Relaxed structures: CdZnTe2

One point defect at a time was put into CdZnTe2: Te-on-Cd antisite (site 4 of 4); Te vacancy (site 4 of 8); Te vacancy (site 5 of 8). The perfect cell has 48 atoms. Its lattice was held, and the atoms relaxed.

CdZnTe2 (R3m), relaxed in PBEsol:
{"group": "R3m", "cell": {"a": 4.431, "c": 87.435}, "sites": [["Cd", "3a", 0, 0, 0.0028], ["Cd", "3a", 0, 0, 0.4979], ["Cd", "3a", 0, 0, 0.6253], ["Cd", "3a", 0, 0, 0.8754], ["Te", "3a", 0, 0, 0.0348], ["Te", "3a", 0, 0, 0.1525], ["Te", "3a", 0, 0, 0.2799], ["Te", "3a", 0, 0, 0.4074], ["Te", "3a", 0, 0, 0.5298], ["Te", "3a", 0, 0, 0.6572], ["Te", "3a", 0, 0, 0.78], ["Te", "3a", 0, 0, 0.9074], ["Zn", "3a", 0, 0, 0.1224], ["Zn", "3a", 0, 0, 0.2498], ["Zn", "3a", 0, 0, 0.3773], ["Zn", "3a", 0, 0, 0.7499]]}

A neutral Te-on-Cd antisite (site 4 of 4) in CdZnTe2 (R3m), 48-atom cell, relaxed in PBEsol:
48
Lattice="0 7.6748 0 6.6466 -3.8374 0 -2.2155 -1.2791 -29.1449" pbc="T T T"
Cd 2.19 -1.166 -28.866
Cd -2.13 6.316 -28.866
Cd -0.169 2.461 -28.76
Te 2.172 -1.282 -26.065
Te 4.406 2.522 -26.065
Te -0.074 2.516 -25.987
Zn 2.181 1.259 -25.26
Zn -0.035 5.097 -25.26
Zn 4.363 -2.598 -25.248
Te 4.4 -2.576 -22.627
Te 2.202 1.274 -22.636
Te -0.012 5.107 -22.636
Zn -0.015 -0.007 -21.854
Zn 4.417 -0.01 -21.854
Zn 2.195 3.826 -21.833
Te 0.008 0.005 -19.229
Te 4.44 0.005 -19.229
Te 2.221 3.84 -19.215
Zn 2.226 -1.272 -18.445
Zn 0.007 2.562 -18.442
Zn 4.443 2.564 -18.445
Te 2.254 -1.259 -15.829
Te 0.038 2.58 -15.828
Te 4.467 2.582 -15.829
Cd 4.472 -2.534 -14.78
Cd 2.255 1.299 -14.786
Cd 0.037 5.141 -14.786
Te 4.537 -2.497 -12.002
Te 2.306 1.326 -12.008
Te 0.086 5.172 -12.008
Cd 2.314 3.894 -10.986
Cd 0.098 0.049 -10.938
Cd 4.522 0.06 -10.938
Te 0.185 0.111 -8.152
Te 4.62 0.104 -8.152
Te 2.395 3.941 -8.198
Zn 2.414 -1.192 -7.433
Zn 4.606 2.686 -7.433
Zn 0.236 2.694 -7.299
Te 2.067 -1.227 -4.798
Te -0.277 2.399 -4.807
Te 4.402 2.403 -4.798
Cd 2.027 1.413 -3.717
Cd 0.021 4.886 -3.717
Te 3.646 4.663 -3.164
Te 2.184 1.282 -0.899
Te -0.013 5.088 -0.899
Te 4.364 5.078 -0.328

A neutral Te vacancy (site 4 of 8) in CdZnTe2 (R3m), 48-atom cell, relaxed in PBEsol:
47
Lattice="0 7.6748 0 6.6466 -3.8374 0 -2.2155 -1.2791 -29.1449" pbc="T T T"
Cd 2.216 -1.28 -28.888
Cd 0 2.559 -28.888
Cd 4.432 2.559 -28.887
Te 2.217 -1.279 -26.062
Te 0.001 2.559 -26.062
Te 4.433 2.559 -26.06
Zn 4.432 -2.557 -25.243
Zn 2.217 1.28 -25.244
Zn 0.002 5.117 -25.243
Te 4.432 -2.558 -22.586
Te 2.218 1.28 -22.587
Te 0.001 5.118 -22.586
Zn 0.005 0.003 -21.764
Zn 4.432 -0.003 -21.763
Zn 2.213 3.84 -21.763
Te 0.026 0.015 -19.102
Te 4.432 -0.028 -19.102
Te 2.192 3.852 -19.102
Zn 4.432 2.559 -18.719
Zn 2.216 -1.278 -18.152
Zn 0.001 2.559 -18.152
Te 2.215 -1.283 -15.577
Te -0.004 2.56 -15.577
Cd 4.433 -3.26 -14.92
Cd 2.801 1.617 -14.916
Cd -0.607 5.469 -14.92
Te 4.431 -2.568 -12.116
Te 2.223 1.284 -12.11
Te -0.009 5.121 -12.116
Cd -0.022 -0.013 -11.012
Cd 4.432 0.022 -11.012
Cd 2.236 3.828 -11.012
Te 0.008 0.005 -8.187
Te 4.431 -0.01 -8.188
Te 2.207 3.842 -8.188
Zn 2.216 -1.279 -7.368
Zn 0 2.558 -7.368
Zn 4.431 2.558 -7.39
Te 2.216 -1.279 -4.718
Te 0 2.558 -4.718
Te 4.431 2.558 -4.735
Cd 4.431 -2.563 -3.646
Cd 2.219 1.281 -3.645
Cd -0.004 5.119 -3.646
Te 4.432 -2.559 -0.828
Te 2.217 1.28 -0.828
Te 0 5.118 -0.828

A neutral Te vacancy (site 5 of 8) in CdZnTe2 (R3m), 48-atom cell, relaxed in PBEsol:
47
Lattice="0 7.6748 0 6.6466 -3.8374 0 -2.2155 -1.2791 -29.1449" pbc="T T T"
Cd 2.218 -1.294 -28.94
Cd 0.009 2.564 -28.939
Cd 4.419 2.567 -28.94
Te 2.218 -1.282 -26.102
Te -0.001 2.558 -26.102
Te 4.43 2.562 -26.102
Zn 4.431 -2.558 -25.229
Zn 2.216 1.279 -25.249
Zn 0 5.117 -25.249
Te 4.432 -2.558 -22.557
Te 2.216 1.279 -22.586
Te 0 5.117 -22.586
Zn 0.01 -0.006 -21.715
Zn 4.431 0.012 -21.715
Zn 2.206 3.832 -21.717
Te 0.037 -0.021 -19.051
Te 4.432 0.043 -19.051
Te 2.18 3.817 -19.052
Zn 2.28 -1.316 -18.195
Zn -0.063 2.522 -18.196
Zn 4.432 2.633 -18.195
Te 2.392 -1.379 -15.532
Te -0.172 2.459 -15.533
Te 4.432 2.761 -15.532
Cd 2.217 1.28 -14.75
Cd 0.001 5.118 -14.75
Cd 4.434 -2.556 -13.781
Te 2.217 1.275 -11.938
Te -0.003 5.12 -11.938
Cd 4.435 -0.473 -11.255
Cd -0.408 0.24 -11.255
Cd 2.606 4.063 -11.248
Te -0.041 0.024 -8.392
Te 4.431 -0.048 -8.392
Te 2.256 3.861 -8.386
Zn 2.216 -1.278 -7.531
Zn -0.003 2.557 -7.529
Zn 4.432 2.559 -7.531
Te 2.196 -1.268 -4.872
Te 4.431 2.535 -4.872
Te 0.019 2.569 -4.87
Cd 4.43 -2.559 -3.799
Cd 2.216 1.279 -3.728
Cd 0 5.117 -3.728
Te 4.429 -2.559 -0.954
Te 2.217 1.278 -0.906
Te 0 5.118 -0.906
